Relaxed structures: Au6Ag

In Au6Ag, one Au atom in 24 (12-fold site) was replaced by Ni or Pt. All runs used one cell of 28 atoms, in which the atoms and the lattice relaxed.

Au6Ag (P4/mmm), relaxed in SG4 (VASP):
{"group": "P4/mmm", "cell": {"a": 3.991, "c": 7.989}, "sites": [["Ag", "1a", 0, 0, 0], ["Au", "1b", 0, 0, 0.5], ["Au", "1c", 0.5, 0.5, 0], ["Au", "4i", 0, 0.5, 0.2617]]}

Au6Ag (P4/mmm), relaxed in r2SCAN+SOC (our DFT code):
{"group": "P4/mmm", "cell": {"a": 4.014, "c": 8.09}, "sites": [["Ag", "1a", 0, 0, 0], ["Au", "1b", 0, 0, 0.5], ["Au", "1c", 0.5, 0.5, 0], ["Au", "4i", 0, 0.5, 0.2627]]}

Au6Ag (P4/mmm), relaxed in HSE06 (our DFT code):
{"group": "P4/mmm", "cell": {"a": 4.035, "c": 8.153}, "sites": [["Ag", "1a", 0, 0, 0], ["Au", "1b", 0, 0, 0.5], ["Au", "1c", 0.5, 0.5, 0], ["Au", "4i", 0, 0.5, 0.262]]}

Au6Ag (P4/mmm), relaxed in HSEsol (our DFT code):
{"group": "P4/mmm", "cell": {"a": 3.992, "c": 8.021}, "sites": [["Ag", "1a", 0, 0, 0], ["Au", "1b", 0, 0, 0.5], ["Au", "1c", 0.5, 0.5, 0], ["Au", "4i", 0, 0.5, 0.2617]]}

Ni substituting for Au (12-fold site) in Au6Ag (P4/mmm), 1 in 24, relaxed in r2SCAN (our DFT code):
{"group": "I4/mmm", "cell": {"a": 8.03, "c": 16.117}, "sites": [["Ag", "8h", 0.2464, 0.2464, 0], ["Au", "2b", 0, 0, 0.5], ["Au", "4c", 0, 0.5, 0], ["Au", "8f", 0.25, 0.25, 0.25], ["Au", "16n", 0, 0.2445, 0.1279], ["Au", "16n", 0, 0.2514, 0.3688], ["Ni", "2a", 0, 0, 0]]}

Ni substituting for Au (12-fold site) in Au6Ag (P4/mmm), 1 in 24, relaxed in PBEsol (our DFT code):
{"group": "I4/mmm", "cell": {"a": 7.965, "c": 15.906}, "sites": [["Ag", "8h", 0.2463, 0.2463, 0.5], ["Au", "2a", 0, 0, 0], ["Au", "4c", 0, 0.5, 0], ["Au", "8f", 0.25, 0.25, 0.25], ["Au", "16n", 0, 0.245, 0.3719], ["Au", "16n", 0, 0.2513, 0.1308], ["Ni", "2b", 0, 0, 0.5]]}

Ni substituting for Au (12-fold site) in Au6Ag (P4/mmm), 1 in 24, relaxed in SG4 (VASP):
{"group": "I4/mmm", "cell": {"a": 7.958, "c": 15.872}, "sites": [["Ag", "8h", 0.2465, 0.2465, 0.5], ["Au", "2a", 0, 0, 0], ["Au", "4c", 0, 0.5, 0], ["Au", "8f", 0.25, 0.25, 0.25], ["Au", "16n", 0, 0.2451, 0.3718], ["Au", "16n", 0, 0.2513, 0.1307], ["Ni", "2b", 0, 0, 0.5]]}

Ni substituting for Au (12-fold site) in Au6Ag (P4/mmm), 1 in 24, relaxed in r2SCAN+SOC (our DFT code):
{"group": "I4/mmm", "cell": {"a": 8.008, "c": 16.055}, "sites": [["Ag", "8h", 0.2462, 0.2462, 0.5], ["Au", "2a", 0, 0, 0], ["Au", "4c", 0, 0.5, 0], ["Au", "8f", 0.25, 0.25, 0.25], ["Au", "16n", 0, 0.2447, 0.3717], ["Au", "16n", 0, 0.2513, 0.1312], ["Ni", "2b", 0, 0, 0.5]]}

Ni substituting for Au (12-fold site) in Au6Ag (P4/mmm), 1 in 24, relaxed in HSE06 (our DFT code):
{"group": "I4/mmm", "cell": {"a": 8.03, "c": 16.258}, "sites": [["Ag", "8h", 0.2457, 0.2457, 0], ["Au", "2b", 0, 0, 0.5], ["Au", "4c", 0, 0.5, 0], ["Au", "8f", 0.25, 0.25, 0.25], ["Au", "16n", 0, 0.2452, 0.1281], ["Au", "16n", 0, 0.2511, 0.3693], ["Ni", "2a", 0, 0, 0]]}

Ni substituting for Au (12-fold site) in Au6Ag (P4/mmm), 1 in 24, relaxed in HSEsol (our DFT code):
{"group": "I4/mmm", "cell": {"a": 7.943, "c": 15.998}, "sites": [["Ag", "8h", 0.2457, 0.2457, 0.5], ["Au", "2a", 0, 0, 0], ["Au", "4c", 0, 0.5, 0], ["Au", "8f", 0.25, 0.25, 0.25], ["Au", "16n", 0, 0.2452, 0.3718], ["Au", "16n", 0, 0.2512, 0.1306], ["Ni", "2b", 0, 0, 0.5]]}

Pt substituting for Au (12-fold site) in Au6Ag (P4/mmm), 1 in 24, relaxed in r2SCAN (our DFT code):
{"group": "I4/mmm", "cell": {"a": 8.031, "c": 16.258}, "sites": [["Ag", "8h", 0.2496, 0.2496, 0], ["Au", "2b", 0, 0, 0.5], ["Au", "4c", 0, 0.5, 0], ["Au", "8f", 0.25, 0.25, 0.25], ["Au", "16n", 0, 0.2478, 0.1297], ["Au", "16n", 0, 0.251, 0.3686], ["Pt", "2a", 0, 0, 0]]}

Pt substituting for Au (12-fold site) in Au6Ag (P4/mmm), 1 in 24, relaxed in PBEsol (our DFT code):
{"group": "I4/mmm", "cell": {"a": 7.975, "c": 16.004}, "sites": [["Ag", "8h", 0.2495, 0.2495, 0.5], ["Au", "2a", 0, 0, 0], ["Au", "4c", 0, 0.5, 0], ["Au", "8f", 0.25, 0.25, 0.25], ["Au", "16n", 0, 0.2481, 0.3704], ["Au", "16n", 0, 0.2509, 0.131], ["Pt", "2b", 0, 0, 0.5]]}

Pt substituting for Au (12-fold site) in Au6Ag (P4/mmm), 1 in 24, relaxed in SG4 (VASP):
{"group": "I4/mmm", "cell": {"a": 7.97, "c": 15.963}, "sites": [["Ag", "8h", 0.2495, 0.2495, 0.5], ["Au", "2a", 0, 0, 0], ["Au", "4c", 0, 0.5, 0], ["Au", "8f", 0.25, 0.25, 0.25], ["Au", "16n", 0, 0.2481, 0.3704], ["Au", "16n", 0, 0.2509, 0.131], ["Pt", "2b", 0, 0, 0.5]]}

Pt substituting for Au (12-fold site) in Au6Ag (P4/mmm), 1 in 24, relaxed in r2SCAN+SOC (our DFT code):
{"group": "I4/mmm", "cell": {"a": 8.016, "c": 16.168}, "sites": [["Ag", "8h", 0.2497, 0.2497, 0.5], ["Au", "2a", 0, 0, 0], ["Au", "4c", 0, 0.5, 0], ["Au", "8f", 0.25, 0.25, 0.25], ["Au", "16n", 0, 0.2479, 0.3701], ["Au", "16n", 0, 0.251, 0.1315], ["Pt", "2b", 0, 0, 0.5]]}

Pt substituting for Au (12-fold site) in Au6Ag (P4/mmm), 1 in 24, relaxed in HSE06 (our DFT code):
{"group": "I4/mmm", "cell": {"a": 8.043, "c": 16.346}, "sites": [["Ag", "8h", 0.2493, 0.2493, 0], ["Au", "2b", 0, 0, 0.5], ["Au", "4c", 0, 0.5, 0], ["Au", "8f", 0.25, 0.25, 0.25], ["Au", "16n", 0, 0.2479, 0.1294], ["Au", "16n", 0, 0.251, 0.369], ["Pt", "2a", 0, 0, 0]]}

Pt substituting for Au (12-fold site) in Au6Ag (P4/mmm), 1 in 24, relaxed in HSEsol (our DFT code):
{"group": "I4/mmm", "cell": {"a": 7.955, "c": 16.094}, "sites": [["Ag", "8h", 0.2494, 0.2494, 0.5], ["Au", "2a", 0, 0, 0], ["Au", "4c", 0, 0.5, 0], ["Au", "8f", 0.25, 0.25, 0.25], ["Au", "16n", 0, 0.2481, 0.3705], ["Au", "16n", 0, 0.2509, 0.1309], ["Pt", "2b", 0, 0, 0.5]]}
